Relaxed structures: NaTiS2

In NaTiS2, every S atom was replaced by O or Se. Each began in the structure of NaTiS2, and the atoms and the lattice relaxed within its symmetry.

NaTiS2 (R-3m), relaxed in PBE (CP2K):
{"group": "R-3m", "cell": {"a": 3.532, "c": 20.265}, "sites": [["Na", "3b", 0, 0, 0.5], ["S", "6c", 0, 0, 0.2632], ["Ti", "3a", 0, 0, 0]]}

NaTiSe2 (R-3m), spin-polarized, relaxed in PBE (CP2K):
{"group": "R-3m", "cell": {"a": 3.778, "c": 21.076}, "sites": [["Na", "3b", 0, 0, 0.5], ["Se", "6c", 0, 0, 0.2627], ["Ti", "3a", 0, 0, 0]]}

NaTiSe2 (R-3m), held on the lattice of NaTiS2, relaxed in PBE (CP2K):
{"group": "R-3m", "cell": {"a": 3.532, "c": 20.261}, "sites": [["Na", "3b", 0, 0, 0.5], ["Se", "6c", 0, 0, 0.2582], ["Ti", "3a", 0, 0, 0]]}
